Relaxed structures: Ga4Al4PAs7

In Ga4Al4PAs7, one Al atom in 8 (site 2 of 2) was replaced by Ge, In or Sn. All runs used one cell of 32 atoms, in which the atoms and the lattice relaxed.

Ga4Al4PAs7 (R3), relaxed in r2SCAN+D3(BJ):
{"group": "R3", "cell": {"a": 9.744, "c": 11.937}, "sites": [["Al", "3a", 0, 0, 0.3424], ["Al", "9b", 0.044, 0.2716, 0.116], ["As", "3a", 0, 0, 0.1406], ["As", "9b", 0.0246, 0.2631, 0.6203], ["As", "9b", 0.0931, 0.6888, 0.0469], ["Ga", "3a", 0, 0, 0.6593], ["Ga", "9b", 0.1106, 0.7075, 0.5515], ["P", "3a", 0, 0, 0.8538]]}

Ga4Al4PAs7 (R3), relaxed in HSE06:
{"group": "R3", "cell": {"a": 9.792, "c": 11.997}, "sites": [["Al", "3a", 0, 0, 0.3414], ["Al", "9b", 0.0452, 0.2721, 0.1159], ["As", "3a", 0, 0, 0.1399], ["As", "9b", 0.0236, 0.2627, 0.6206], ["As", "9b", 0.0928, 0.6881, 0.0467], ["Ga", "3a", 0, 0, 0.6599], ["Ga", "9b", 0.1113, 0.7086, 0.5517], ["P", "3a", 0, 0, 0.8543]]}

Ga4Al4PAs7 (R3), relaxed in r2SCANh:
{"group": "R3", "cell": {"a": 9.78, "c": 11.981}, "sites": [["Al", "3a", 0, 0, 0.342], ["Al", "9b", 0.0446, 0.2718, 0.1158], ["As", "3a", 0, 0, 0.1409], ["As", "9b", 0.0248, 0.2631, 0.6202], ["As", "9b", 0.0932, 0.6892, 0.047], ["Ga", "3a", 0, 0, 0.6597], ["Ga", "9b", 0.1109, 0.7083, 0.5516], ["P", "3a", 0, 0, 0.8536]]}

Ge substituting for Al (site 2 of 2) in Ga4Al4PAs7 (R3), 1 in 8, spin-polarized, relaxed in r2SCAN:
{"group": "R3", "cell": {"a": 9.848, "c": 23.901}, "sites": [["Al", "3a", 0, 0, 0.3298], ["Al", "9b", 0.0435, 0.7728, 0.4421], ["Al", "9b", 0.0456, 0.7745, 0.9416], ["As", "3a", 0, 0, 0.4307], ["As", "3a", 0, 0, 0.9233], ["As", "9b", 0.0222, 0.7604, 0.1896], ["As", "9b", 0.0278, 0.7625, 0.6904], ["As", "9b", 0.0853, 0.3937, 0.4777], ["As", "9b", 0.0947, 0.405, 0.9768], ["Ga", "3a", 0, 0, 0.1693], ["Ga", "3a", 0, 0, 0.673], ["Ga", "9b", 0.1095, 0.4042, 0.7245], ["Ga", "9b", 0.1176, 0.4038, 0.2262], ["Ge", "3a", 0, 0, 0.8204], ["P", "3a", 0, 0, 0.0714], ["P", "3a", 0, 0, 0.5755]]}

Ge substituting for Al (site 2 of 2) in Ga4Al4PAs7 (R3), 1 in 8, spin-polarized, relaxed in PBEsol:
{"group": "R3", "cell": {"a": 9.799, "c": 23.792}, "sites": [["Al", "3a", 0, 0, 0.3304], ["Al", "9b", 0.0442, 0.7728, 0.4418], ["Al", "9b", 0.0458, 0.7746, 0.9415], ["As", "3a", 0, 0, 0.4325], ["As", "3a", 0, 0, 0.9237], ["As", "9b", 0.0199, 0.7598, 0.189], ["As", "9b", 0.0267, 0.7624, 0.6899], ["As", "9b", 0.0836, 0.3954, 0.4783], ["As", "9b", 0.0932, 0.4065, 0.9773], ["Ga", "3a", 0, 0, 0.1689], ["Ga", "3a", 0, 0, 0.6733], ["Ga", "9b", 0.1093, 0.4052, 0.7246], ["Ga", "9b", 0.1185, 0.4046, 0.2263], ["Ge", "3a", 0, 0, 0.8198], ["P", "3a", 0, 0, 0.0703], ["P", "3a", 0, 0, 0.5752]]}

Ge substituting for Al (site 2 of 2) in Ga4Al4PAs7 (R3), 1 in 8, spin-polarized, relaxed in r2SCAN+D3(BJ):
{"group": "R3", "cell": {"a": 9.793, "c": 23.75}, "sites": [["Al", "3a", 0, 0, 0.3297], ["Al", "9b", 0.0429, 0.7725, 0.442], ["Al", "9b", 0.0451, 0.7746, 0.9415], ["As", "3a", 0, 0, 0.431], ["As", "3a", 0, 0, 0.9227], ["As", "9b", 0.022, 0.7605, 0.1896], ["As", "9b", 0.0278, 0.7624, 0.6903], ["As", "9b", 0.0849, 0.3936, 0.4778], ["As", "9b", 0.0947, 0.4052, 0.9769], ["Ga", "3a", 0, 0, 0.1694], ["Ga", "3a", 0, 0, 0.6737], ["Ga", "9b", 0.1091, 0.4046, 0.7246], ["Ga", "9b", 0.1176, 0.4041, 0.2263], ["Ge", "3a", 0, 0, 0.8193], ["P", "3a", 0, 0, 0.0711], ["P", "3a", 0, 0, 0.5758]]}

In substituting for Al (site 2 of 2) in Ga4Al4PAs7 (R3), 1 in 8, relaxed in r2SCAN:
{"group": "R3", "cell": {"a": 9.851, "c": 24.083}, "sites": [["Al", "3a", 0, 0, 0.3289], ["Al", "9b", 0.043, 0.7732, 0.4418], ["Al", "9b", 0.0447, 0.7736, 0.9427], ["As", "3a", 0, 0, 0.4291], ["As", "3a", 0, 0, 0.9344], ["As", "9b", 0.0204, 0.7579, 0.1899], ["As", "9b", 0.0266, 0.7628, 0.6905], ["As", "9b", 0.0811, 0.389, 0.4755], ["As", "9b", 0.0941, 0.4051, 0.976], ["Ga", "3a", 0, 0, 0.1701], ["Ga", "3a", 0, 0, 0.6707], ["Ga", "9b", 0.1111, 0.4055, 0.7232], ["Ga", "9b", 0.1165, 0.4022, 0.2247], ["In", "3a", 0, 0, 0.8261], ["P", "3a", 0, 0, 0.0733], ["P", "3a", 0, 0, 0.5741]]}

In substituting for Al (site 2 of 2) in Ga4Al4PAs7 (R3), 1 in 8, relaxed in PBEsol:
{"group": "R3", "cell": {"a": 9.8, "c": 23.973}, "sites": [["Al", "3a", 0, 0, 0.329], ["Al", "9b", 0.0423, 0.7723, 0.4415], ["Al", "9b", 0.0446, 0.773, 0.9425], ["As", "3a", 0, 0, 0.4304], ["As", "3a", 0, 0, 0.9359], ["As", "9b", 0.0184, 0.7577, 0.1894], ["As", "9b", 0.025, 0.7625, 0.6901], ["As", "9b", 0.0797, 0.3899, 0.4758], ["As", "9b", 0.0922, 0.4062, 0.9763], ["Ga", "3a", 0, 0, 0.1702], ["Ga", "3a", 0, 0, 0.6709], ["Ga", "9b", 0.1111, 0.4066, 0.7232], ["Ga", "9b", 0.1169, 0.4032, 0.2248], ["In", "3a", 0, 0, 0.8266], ["P", "3a", 0, 0, 0.0725], ["P", "3a", 0, 0, 0.5735]]}

In substituting for Al (site 2 of 2) in Ga4Al4PAs7 (R3), 1 in 8, relaxed in r2SCAN+D3(BJ):
{"group": "R3", "cell": {"a": 9.794, "c": 23.94}, "sites": [["Al", "3a", 0, 0, 0.3288], ["Al", "9b", 0.0424, 0.7728, 0.4417], ["Al", "9b", 0.0442, 0.7733, 0.9426], ["As", "3a", 0, 0, 0.4293], ["As", "3a", 0, 0, 0.9345], ["As", "9b", 0.0201, 0.7579, 0.1898], ["As", "9b", 0.0264, 0.7628, 0.6905], ["As", "9b", 0.0809, 0.3889, 0.4755], ["As", "9b", 0.0939, 0.4053, 0.976], ["Ga", "3a", 0, 0, 0.1704], ["Ga", "3a", 0, 0, 0.671], ["Ga", "9b", 0.1108, 0.4059, 0.7233], ["Ga", "9b", 0.1163, 0.4025, 0.2248], ["In", "3a", 0, 0, 0.8259], ["P", "3a", 0, 0, 0.0732], ["P", "3a", 0, 0, 0.574]]}

In substituting for Al (site 2 of 2) in Ga4Al4PAs7 (R3), 1 in 8, relaxed in HSE06:
{"group": "R3", "cell": {"a": 9.841, "c": 24.066}, "sites": [["Al", "3a", 0, 0, 0.3292], ["Al", "9b", 0.0434, 0.7733, 0.4418], ["Al", "9b", 0.0453, 0.7737, 0.9427], ["As", "3a", 0, 0, 0.4296], ["As", "3a", 0, 0, 0.9351], ["As", "9b", 0.0192, 0.7574, 0.1897], ["As", "9b", 0.0253, 0.7621, 0.6903], ["As", "9b", 0.0811, 0.3898, 0.4756], ["As", "9b", 0.0936, 0.4057, 0.9761], ["Ga", "3a", 0, 0, 0.1701], ["Ga", "3a", 0, 0, 0.6705], ["Ga", "9b", 0.1115, 0.4055, 0.7231], ["Ga", "9b", 0.1168, 0.4021, 0.2246], ["In", "3a", 0, 0, 0.8268], ["P", "3a", 0, 0, 0.0729], ["P", "3a", 0, 0, 0.5736]]}

In substituting for Al (site 2 of 2) in Ga4Al4PAs7 (R3), 1 in 8, relaxed in r2SCANh:
{"group": "R3", "cell": {"a": 9.829, "c": 24.031}, "sites": [["Al", "3a", 0, 0, 0.3289], ["Al", "9b", 0.0431, 0.7732, 0.4418], ["Al", "9b", 0.0447, 0.7735, 0.9427], ["As", "3a", 0, 0, 0.4291], ["As", "3a", 0, 0, 0.9343], ["As", "9b", 0.0205, 0.7582, 0.1899], ["As", "9b", 0.0265, 0.7629, 0.6905], ["As", "9b", 0.0814, 0.3893, 0.4755], ["As", "9b", 0.094, 0.405, 0.976], ["Ga", "3a", 0, 0, 0.1702], ["Ga", "3a", 0, 0, 0.6707], ["Ga", "9b", 0.1111, 0.4053, 0.7232], ["Ga", "9b", 0.1163, 0.4021, 0.2247], ["In", "3a", 0, 0, 0.8262], ["P", "3a", 0, 0, 0.0733], ["P", "3a", 0, 0, 0.574]]}

Sn substituting for Al (site 2 of 2) in Ga4Al4PAs7 (R3), 1 in 8, spin-polarized, relaxed in r2SCAN:
{"group": "R3", "cell": {"a": 9.901, "c": 23.905}, "sites": [["Al", "3a", 0, 0, 0.3297], ["Al", "9b", 0.0413, 0.773, 0.4418], ["Al", "9b", 0.0471, 0.7771, 0.9419], ["As", "3a", 0, 0, 0.4306], ["As", "3a", 0, 0, 0.9258], ["As", "9b", 0.0188, 0.7577, 0.1897], ["As", "9b", 0.0296, 0.7619, 0.6906], ["As", "9b", 0.0753, 0.3803, 0.4769], ["As", "9b", 0.095, 0.4061, 0.9765], ["Ga", "3a", 0, 0, 0.1694], ["Ga", "3a", 0, 0, 0.676], ["Ga", "9b", 0.1098, 0.4066, 0.7237], ["Ga", "9b", 0.1233, 0.404, 0.2269], ["P", "3a", 0, 0, 0.0715], ["P", "3a", 0, 0, 0.5778], ["Sn", "3a", 0, 0, 0.8149]]}

Sn substituting for Al (site 2 of 2) in Ga4Al4PAs7 (R3), 1 in 8, spin-polarized, relaxed in PBEsol:
{"group": "R3", "cell": {"a": 9.851, "c": 23.791}, "sites": [["Al", "3a", 0, 0, 0.3306], ["Al", "9b", 0.0409, 0.7721, 0.4414], ["Al", "9b", 0.0479, 0.7775, 0.9419], ["As", "3a", 0, 0, 0.4327], ["As", "3a", 0, 0, 0.9259], ["As", "9b", 0.0151, 0.7568, 0.189], ["As", "9b", 0.0291, 0.7623, 0.6901], ["As", "9b", 0.0735, 0.3805, 0.4776], ["As", "9b", 0.0936, 0.4081, 0.9771], ["Ga", "3a", 0, 0, 0.169], ["Ga", "3a", 0, 0, 0.6762], ["Ga", "9b", 0.1092, 0.4076, 0.7239], ["Ga", "9b", 0.1252, 0.4042, 0.2271], ["P", "3a", 0, 0, 0.0703], ["P", "3a", 0, 0, 0.5776], ["Sn", "3a", 0, 0, 0.8139]]}

Sn substituting for Al (site 2 of 2) in Ga4Al4PAs7 (R3), 1 in 8, spin-polarized, relaxed in r2SCAN+D3(BJ):
{"group": "R3", "cell": {"a": 9.846, "c": 23.756}, "sites": [["Al", "3a", 0, 0, 0.3297], ["Al", "9b", 0.0404, 0.7725, 0.4417], ["Al", "9b", 0.0468, 0.7771, 0.9418], ["As", "3a", 0, 0, 0.4309], ["As", "3a", 0, 0, 0.9254], ["As", "9b", 0.0185, 0.7579, 0.1896], ["As", "9b", 0.0295, 0.7616, 0.6905], ["As", "9b", 0.0754, 0.3803, 0.477], ["As", "9b", 0.0949, 0.4064, 0.9766], ["Ga", "3a", 0, 0, 0.1696], ["Ga", "3a", 0, 0, 0.6768], ["Ga", "9b", 0.1095, 0.4069, 0.7238], ["Ga", "9b", 0.1232, 0.4043, 0.2271], ["P", "3a", 0, 0, 0.0713], ["P", "3a", 0, 0, 0.5781], ["Sn", "3a", 0, 0, 0.814]]}
